Magnetic moments of Cr2Cu9Sb3 (Pm)

The starting structure is that of Cu11Sb3 (Amm2), with the Cu on one of its sites replaced by Cr.

VASP relaxed the atoms and the lattice in PBE, with PBE PAW potentials (Cr_pv, Cu, Sb), a 520 eV cutoff, Gaussian smearing of 0.1 eV and 4×4×3 k-points along the computed cell's own vectors. The spins are collinear and spin–orbit coupling is left out, so no moment has an orbital part. An atom's moment is the part within a sphere round it, so the atoms' moments needn't add up to the cell's. In a test, such moments on V to Ni lay typically 0.2 to 0.4 μB from measured ordered moments. In a test, a search of spin orders like the one below ended with antiparallel spins for three in four known antiferromagnets, and with parallel ones for seven in eight ferromagnets.

Computing times, on virtual CPUs of a shared Intel Xeon server
Method | k-points | Work | Runs | Total CPU time
PBE (VASP) | 4×4×3 | 1 cell of 28 atoms, relaxed | 10 | 14 h
A total includes any relaxation, mostly from another method's geometry, and further runs for band edges, spin states, other properties or references, whose cells and meshes can differ.

The relaxed crystal lies within 0.1 Å of the higher symmetry Amm2. In a test of crystals so near a higher symmetry, about one in twenty had stopped over 1 meV per atom short of its minimum. The PBE formation energy is against the pure elements, each relaxed by the same method, and has no fitted corrections. In a test on known compounds, such values lay typically 0.05 eV per atom from measured enthalpies, and over 0.18 in one case of ten.

Net spin moment of the 28-atom cell: PBE gives 0.00 μB
Formation energy: PBE gives 0.140 eV/atom
Volume: PBE gives 14.88 Å³ per atom

In PBE the state given has antiparallel spins that cancel, and no gap or one of under 0.1 eV. Its spins started with sizes of 3 μB on Cr. The cell was doubled to hold this order. The crystal was first relaxed from a start with parallel spins, and two other patterns of signs were then tried at that geometry. The lower lay 17 meV per atom of Cr below the first state, so it was relaxed in its turn and is the one given. The first had parallel spins, with a net moment of 13.48 μB for this cell. An order that wasn't tried may lie lower. The relaxation kept the symmetry of the atoms and their starting spins. Any distortions of under 0.02 Å were then averaged out. The crystal started in the space group Amm2 and ended in Pm. That change may belong to this one state at 0 K, and need not be seen in a sample.

As the formation energy is positive, the crystal is unstable against its elements in this method.

The crystal is monoclinic (Pm). Its 28-atom cell in fractional coordinates:
a, b, c = 6.626, 6.626, 9.888 Å; α, β, γ = 100.99°, 79.01°, 97.12°
Cr 0.8632 0.1368 0.8587
Cr 0.7909 0.2091 0.1418
Cr 0.3632 0.6368 0.8587
Cr 0.2909 0.7091 0.1418
Cu 0.5973 0.4027 0
Cu 0.9381 0.0619 0.5705
Cu 0.7225 0.2775 0.4298
Cu 0.4579 0.0421 0.8578
Cu 0.3857 0.1143 0.1419
Cu 0.5378 0.9622 0.5611
Cu 0.3178 0.1822 0.4387
Cu 0.7204 0.7796 0.7029
Cu 0.5709 0.9291 0.2963
Cu 0.0973 0.9027 0
Cu 0.4381 0.5619 0.5705
Cu 0.2225 0.7775 0.4298
Cu 0.9579 0.5421 0.8578
Cu 0.8857 0.6143 0.1419
Cu 0.0378 0.4622 0.5611
Cu 0.8178 0.6822 0.4387
Cu 0.2204 0.2796 0.7029
Cu 0.0709 0.4291 0.2963
Sb 0.674 0.826 0
Sb 0.6502 0.3498 0.709
Sb 0.5033 0.4967 0.2915
Sb 0.174 0.326 0
Sb 0.1502 0.8498 0.709
Sb 0.0033 0.9967 0.2915

Spin moments in μB, in the same order of atoms:
PBE: 3.12 −3.12 −3.12 3.12 0.00 0.01 0.00 0.00 0.00 0.00 0.00 0.00 0.00 0.00 −0.01 0.00 0.00 0.00 0.00 0.00 0.00 0.00 0.00 0.01 0.00 0.00 −0.01 0.00